Relaxed structures: Ag2Cu3CoSn2

Hydrostatic pressure was applied to Ag2Cu3CoSn2. The atoms and the lattice relaxed at each pressure.

Ag2Cu3CoSn2 (Pm), relaxed in PBEsol (VASP):
{"group": "Pm", "cell": {"a": 4.657, "b": 4.397, "c": 5.853, "beta": 90.6}, "sites": [["Ag", "1a", 0.8422, 0, 0.737], ["Ag", "1b", 0.6948, 0.5, 0.9949], ["Co", "1a", 0.8194, 0, 0.2607], ["Cu", "1a", 0.3136, 0, 0.492], ["Cu", "1b", 0.1591, 0.5, 0.2713], ["Cu", "1b", 0.1927, 0.5, 0.7335], ["Sn", "1a", 0.3075, 0, 0.0324], ["Sn", "1b", 0.6706, 0.5, 0.4782]]}

Ag2Cu3CoSn2 (Pm), at 2 GPa, relaxed in r2SCAN (VASP):
{"group": "Pm", "cell": {"a": 4.634, "b": 4.398, "c": 5.925, "beta": 90.63}, "sites": [["Ag", "1a", 0.8411, 0, 0.7363], ["Ag", "1b", 0.6965, 0.5, 0.9956], ["Co", "1a", 0.815, 0, 0.2623], ["Cu", "1a", 0.3125, 0, 0.4899], ["Cu", "1b", 0.1613, 0.5, 0.2726], ["Cu", "1b", 0.1975, 0.5, 0.7313], ["Sn", "1a", 0.3024, 0, 0.0345], ["Sn", "1b", 0.6736, 0.5, 0.4775]]}

Ag2Cu3CoSn2 (Pm), at 2 GPa, relaxed in PBEsol (VASP):
{"group": "Pm", "cell": {"a": 4.635, "b": 4.383, "c": 5.809, "beta": 90.57}, "sites": [["Ag", "1a", 0.841, 0, 0.7374], ["Ag", "1b", 0.6941, 0.5, 0.9949], ["Co", "1a", 0.8197, 0, 0.2602], ["Cu", "1a", 0.3139, 0, 0.4932], ["Cu", "1b", 0.1602, 0.5, 0.27], ["Cu", "1b", 0.192, 0.5, 0.7342], ["Sn", "1a", 0.308, 0, 0.0315], ["Sn", "1b", 0.671, 0.5, 0.4785]]}

Ag2Cu3CoSn2 (Pm), at 4 GPa, relaxed in r2SCAN (VASP):
{"group": "Pm", "cell": {"a": 4.615, "b": 4.386, "c": 5.876, "beta": 90.57}, "sites": [["Ag", "1a", 0.8397, 0, 0.7366], ["Ag", "1b", 0.6961, 0.5, 0.9954], ["Co", "1a", 0.8155, 0, 0.2616], ["Cu", "1a", 0.3126, 0, 0.491], ["Cu", "1b", 0.1624, 0.5, 0.2715], ["Cu", "1b", 0.1967, 0.5, 0.7327], ["Sn", "1a", 0.3032, 0, 0.0334], ["Sn", "1b", 0.6738, 0.5, 0.4778]]}

Ag2Cu3CoSn2 (Pm), at 4 GPa, relaxed in PBEsol (VASP):
{"group": "Pm", "cell": {"a": 4.615, "b": 4.37, "c": 5.771, "beta": 90.54}, "sites": [["Ag", "1a", 0.8401, 0, 0.7378], ["Ag", "1b", 0.6936, 0.5, 0.9949], ["Co", "1a", 0.82, 0, 0.2598], ["Cu", "1a", 0.3141, 0, 0.4941], ["Cu", "1b", 0.1611, 0.5, 0.2691], ["Cu", "1b", 0.1915, 0.5, 0.7349], ["Sn", "1a", 0.3084, 0, 0.0308], ["Sn", "1b", 0.6713, 0.5, 0.4788]]}

Ag2Cu3CoSn2 (Pm), at 6 GPa, relaxed in r2SCAN (VASP):
{"group": "Pm", "cell": {"a": 4.598, "b": 4.373, "c": 5.833, "beta": 90.53}, "sites": [["Ag", "1a", 0.8384, 0, 0.7369], ["Ag", "1b", 0.6957, 0.5, 0.9952], ["Co", "1a", 0.816, 0, 0.2609], ["Cu", "1a", 0.3127, 0, 0.4924], ["Cu", "1b", 0.1634, 0.5, 0.2707], ["Cu", "1b", 0.1959, 0.5, 0.7337], ["Sn", "1a", 0.3039, 0, 0.0324], ["Sn", "1b", 0.674, 0.5, 0.4779]]}

Ag2Cu3CoSn2 (Pm), at 6 GPa, relaxed in PBEsol (VASP):
{"group": "Pm", "cell": {"a": 4.596, "b": 4.356, "c": 5.737, "beta": 90.51}, "sites": [["Ag", "1a", 0.8394, 0, 0.738], ["Ag", "1b", 0.6931, 0.5, 0.9949], ["Co", "1a", 0.8202, 0, 0.2595], ["Cu", "1a", 0.3143, 0, 0.4947], ["Cu", "1b", 0.1618, 0.5, 0.2683], ["Cu", "1b", 0.191, 0.5, 0.7354], ["Sn", "1a", 0.3087, 0, 0.0302], ["Sn", "1b", 0.6714, 0.5, 0.479]]}

Ag2Cu3CoSn2 (Pm), at 8 GPa, relaxed in r2SCAN (VASP):
{"group": "Pm", "cell": {"a": 4.579, "b": 4.361, "c": 5.797, "beta": 90.48}, "sites": [["Ag", "1a", 0.8373, 0, 0.7372], ["Ag", "1b", 0.6954, 0.5, 0.9954], ["Co", "1a", 0.8162, 0, 0.2605], ["Cu", "1a", 0.3127, 0, 0.493], ["Cu", "1b", 0.1645, 0.5, 0.2698], ["Cu", "1b", 0.1953, 0.5, 0.7344], ["Sn", "1a", 0.3043, 0, 0.0316], ["Sn", "1b", 0.6744, 0.5, 0.4782]]}

Ag2Cu3CoSn2 (Pm), at 8 GPa, relaxed in PBEsol (VASP):
{"group": "Pm", "cell": {"a": 4.578, "b": 4.343, "c": 5.707, "beta": 90.5}, "sites": [["Ag", "1a", 0.8387, 0, 0.7382], ["Ag", "1b", 0.6928, 0.5, 0.9949], ["Co", "1a", 0.8203, 0, 0.2592], ["Cu", "1a", 0.3143, 0, 0.4952], ["Cu", "1b", 0.1625, 0.5, 0.2676], ["Cu", "1b", 0.1907, 0.5, 0.7359], ["Sn", "1a", 0.309, 0, 0.0297], ["Sn", "1b", 0.6716, 0.5, 0.4792]]}
